Relaxed structures: YC2

In YC2, one C atom in 16 was replaced by Se or Br. All runs used one cell of 24 atoms, in which the atoms and the lattice relaxed.

Se substituting for C in YC2 (I4/mmm), 1 in 16, relaxed in r2SCAN:
{"group": "I4mm", "cell": {"a": 7.399, "c": 12.691}, "sites": [["C", "2a", 0, 0, 0.2188], ["C", "2a", 0, 0, 0.3205], ["C", "2a", 0, 0, 0.6851], ["C", "4b", 0, 0.5, 0.1925], ["C", "4b", 0, 0.5, 0.2948], ["C", "8c", 0.2445, 0.2445, 0.0457], ["C", "8c", 0.2455, 0.2455, 0.4444], ["Se", "2a", 0, 0, 0.8312], ["Y", "2a", 0, 0, 0.04], ["Y", "2a", 0, 0, 0.5098], ["Y", "4b", 0, 0.5, 0.4939], ["Y", "8c", 0.2495, 0.2495, 0.2429]]}

Se substituting for C in YC2 (I4/mmm), 1 in 16, relaxed in PBEsol:
{"group": "I4mm", "cell": {"a": 7.288, "c": 12.609}, "sites": [["C", "2a", 0, 0, 0.2206], ["C", "2a", 0, 0, 0.3235], ["C", "2a", 0, 0, 0.6877], ["C", "4b", 0, 0.5, 0.191], ["C", "4b", 0, 0.5, 0.2945], ["C", "8c", 0.2454, 0.2454, 0.0457], ["C", "8c", 0.2463, 0.2463, 0.4428], ["Se", "2a", 0, 0, 0.834], ["Y", "2a", 0, 0, 0.0419], ["Y", "2a", 0, 0, 0.5118], ["Y", "4b", 0, 0.5, 0.493], ["Y", "8c", 0.2497, 0.2497, 0.2424]]}

Se substituting for C in YC2 (I4/mmm), 1 in 16, relaxed in HISS:
{"group": "I4mm", "cell": {"a": 7.383, "c": 12.629}, "sites": [["C", "2a", 0, 0, 0.2211], ["C", "2a", 0, 0, 0.3217], ["C", "2a", 0, 0, 0.6869], ["C", "4b", 0, 0.5, 0.1924], ["C", "4b", 0, 0.5, 0.2939], ["C", "8c", 0.2444, 0.2444, 0.0446], ["C", "8c", 0.2452, 0.2452, 0.4442], ["Se", "2a", 0, 0, 0.8328], ["Y", "2a", 0, 0, 0.041], ["Y", "2a", 0, 0, 0.5127], ["Y", "4b", 0, 0.5, 0.4938], ["Y", "8c", 0.249, 0.249, 0.7421]]}

Se substituting for C in YC2 (I4/mmm), 1 in 16, relaxed in HSE06:
{"group": "I4mm", "cell": {"a": 7.381, "c": 12.649}, "sites": [["C", "2a", 0, 0, 0.2209], ["C", "2a", 0, 0, 0.3224], ["C", "2a", 0, 0, 0.6868], ["C", "4b", 0, 0.5, 0.192], ["C", "4b", 0, 0.5, 0.2942], ["C", "8c", 0.2446, 0.2446, 0.0449], ["C", "8c", 0.2455, 0.2455, 0.4437], ["Se", "2a", 0, 0, 0.833], ["Y", "2a", 0, 0, 0.0416], ["Y", "2a", 0, 0, 0.5123], ["Y", "4b", 0, 0.5, 0.4937], ["Y", "8c", 0.2494, 0.2494, 0.7422]]}

Br substituting for C in YC2 (I4/mmm), 1 in 16, relaxed in r2SCAN:
24
Lattice="0.1727 -7.5252 0.0241 -7.5252 0.1727 -0.0241 3.8253 -3.8253 -6.2493" pbc="T T T"
Y -3.633 -7.418 -6.211
Y 0.056 -3.729 -6.211
C 2.109 -9.471 -5.63
C -1.681 -5.681 -5.642
C -1.772 -9.349 -5.461
C 1.987 -5.59 -5.461
Br -3.285 -4.077 -3.96
C 0.166 -7.528 -3.928
C -3.618 -7.379 -3.714
C 0.017 -3.743 -3.714
Y -1.481 -5.881 -3.153
Y 1.947 -9.309 -3.104
Y -5.529 -5.364 -2.934
Y -1.998 -1.833 -2.934
C 0.198 -7.559 -2.609
C -3.615 -7.357 -2.428
C -0.004 -3.747 -2.428
C -4.171 -3.191 -2.388
C -1.745 -5.617 -0.684
C -5.699 -1.663 -0.645
C -5.517 -5.51 -0.5
C -1.851 -1.844 -0.5
Y 0.095 -7.456 -0.356
Y -3.652 -3.71 -0.046

Br substituting for C in YC2 (I4/mmm), 1 in 16, relaxed in PBEsol:
24
Lattice="0.1572 -7.3996 0.074 -7.3996 0.1572 -0.074 3.7144 -3.7144 -6.1697" pbc="T T T"
Y -3.624 -7.251 -6.152
Y -0.001 -3.628 -6.152
C -1.701 -5.551 -5.58
C 2.019 -9.271 -5.51
C -1.782 -9.161 -5.369
C 1.909 -5.469 -5.369
Br -3.272 -3.979 -3.984
C 0.123 -7.374 -3.884
C -3.597 -7.234 -3.674
C -0.017 -3.655 -3.674
Y -1.508 -5.743 -3.095
Y 1.889 -9.141 -3.013
Y -5.464 -5.286 -2.916
Y -1.965 -1.788 -2.916
C 0.165 -7.417 -2.564
C -3.58 -7.234 -2.379
C -0.018 -3.672 -2.379
C -4.104 -3.148 -2.378
C -1.739 -5.513 -0.65
C -5.615 -1.636 -0.672
C -5.445 -5.422 -0.496
C -1.83 -1.806 -0.496
Y 0.073 -7.325 -0.321
Y -3.595 -3.657 -0.065

Br substituting for C in YC2 (I4/mmm), 1 in 16, relaxed in HISS:
24
Lattice="0.175 -7.5184 -0.0037 -7.5184 0.175 0.0037 3.8455 -3.8455 -6.2379" pbc="T T T"
Y 3.896 -7.629 -6.193
Y 0.101 -3.731 -6.19
C 2.13 -9.482 -5.642
C -1.671 -5.682 -5.623
C -1.757 -9.362 -5.448
C 2.01 -5.595 -5.448
C 0.182 -7.535 -3.933
Br -3.26 -4.092 -3.917
C -3.6 -7.378 -3.704
C 0.025 -3.753 -3.704
Y 1.951 -9.304 -3.137
Y -1.452 -5.9 -3.141
Y -5.512 -5.355 -2.91
Y -1.998 -1.84 -2.91
C 0.215 -7.568 -2.624
C -3.609 -7.353 -2.434
C 0.001 -3.744 -2.434
C -4.154 -3.199 -2.399
C -1.728 -5.625 -0.694
C -5.675 -1.678 -0.627
C -5.506 -5.505 -0.48
C -1.847 -1.846 -0.48
Y 0.107 -7.46 -0.383
Y -3.655 -3.698 -0.053

Br substituting for C in YC2 (I4/mmm), 1 in 16, relaxed in HSE06:
24
Lattice="0.1749 -7.5134 0.0069 -7.5134 0.1749 -0.0069 3.8344 -3.8344 -6.2408" pbc="T T T"
Y 3.891 -7.609 -6.191
Y 0.087 -3.725 -6.198
C 2.12 -9.468 -5.635
C -1.676 -5.672 -5.626
C -1.76 -9.349 -5.443
C 2.001 -5.588 -5.443
C 0.175 -7.523 -3.938
Br -3.266 -4.082 -3.937
C -3.603 -7.369 -3.71
C 0.021 -3.745 -3.71
Y 1.948 -9.296 -3.128
Y -1.461 -5.886 -3.143
Y -5.511 -5.35 -2.912
Y -1.998 -1.837 -2.912
C 0.21 -7.557 -2.621
C -3.607 -7.347 -2.429
C -0.001 -3.741 -2.429
C -4.156 -3.192 -2.397
C -1.731 -5.617 -0.695
C -5.676 -1.672 -0.639
C -5.502 -5.502 -0.483
C -1.846 -1.846 -0.483
Y 0.103 -7.451 -0.377
Y -3.649 -3.698 -0.055
